Computed properties of Ta3W2N5 (P-6m2)

This crystal was derived from Ta3Nb2N5 (P-6m2; itself made from TaN by substitution) by replacing Nb by W.

How was it computed?
We optimised the atoms and lattice with plane-wave PBEsol in our DFT code, keeping the symmetry. For comparison we relaxed it with the machine-learned potential SevenNet-0.

Computing times, on virtual CPUs of a shared Intel Xeon server
Method | k-points | One run
PBEsol (our DFT code) | 13×13×3 | 59 s on 1 CPU
r2SCAN (our DFT code) | 13×13×3 | 83 s on 1 CPU
OFR2 (VASP) | 13×13×3 | not given
HSE06 (our DFT code) | 12×12×3 | 80 s on 6 CPUs
SevenNet-0 | n/a | under 1 s on 1 CPU
One run is the wall time to compute the 10-atom cell from scratch, at fixed geometry with those k-points, plus any analysis of its bands, orbitals and charges, which differs between methods.

The resistivity is only the part that phonons cause in a perfect, ordered crystal, by the Boltzmann equation with harmonic phonons and no thermal expansion. In tests, half of 74 compounds measured 1.1 to 2 times r2SCAN's value, or 1.2 to 2.1 times PBEsol's, in part from their defects. A quarter measured more, carbides often several times as much, and a few about a third less than was computed. Spin-orbit coupling is left out, and can matter with Ta or W: in tests with Ta, W, Re, Ir and Pt, leaving it out put the resistivity 4 to 36% low. With a mean free path under about 3 nm a real metal's resistivity begins to saturate. That is left out, and may be why PBEsol puts titanium's and vanadium's about 25% high. The mean over directions is the inverse of the mean conductivity, and is near a polycrystal's value.

Where are the atoms?
The crystal is hexagonal (P-6m2). Its primitive cell in JSON:
{"lattice_angstrom": [[2.899, 0.0, 0.0], [-1.4495, 2.5106, 0.0], [0.0, 0.0, 14.2904]], "species": ["N", "N", "N", "N", "N", "W", "W", "Ta", "Ta", "Ta"], "fractional": [[0.6667, 0.3333, 0.6974], [0.6667, 0.3333, 0.8991], [0.6667, 0.3333, 0.1009], [0.6667, 0.3333, 0.3026], [0.6667, 0.3333, 0.5], [0.0, 0.0, 0.4016], [0.0, 0.0, 0.5984], [0.0, 0.0, 0.7982], [0.0, 0.0, 0.0], [0.0, 0.0, 0.2018]]}

What does the calculation predict?
Method | Formation energy (eV/atom) | Volume per atom (Å³) | Resistivity from phonons at 300 K (mean over directions), in μΩ cm | Bulk modulus (GPa)
PBEsol | −0.892 | 10.40 | 92 | 378
SevenNet-0 | −0.664 | 10.67 | n/a | 327

It has no band gap in PBEsol, and the states at the Fermi level are mainly W d and Ta d. It has none in HSE06 either.

What is known of its stability?
At 0 K, PBEsol finds no imaginary vibration in a supercell of 500 atoms.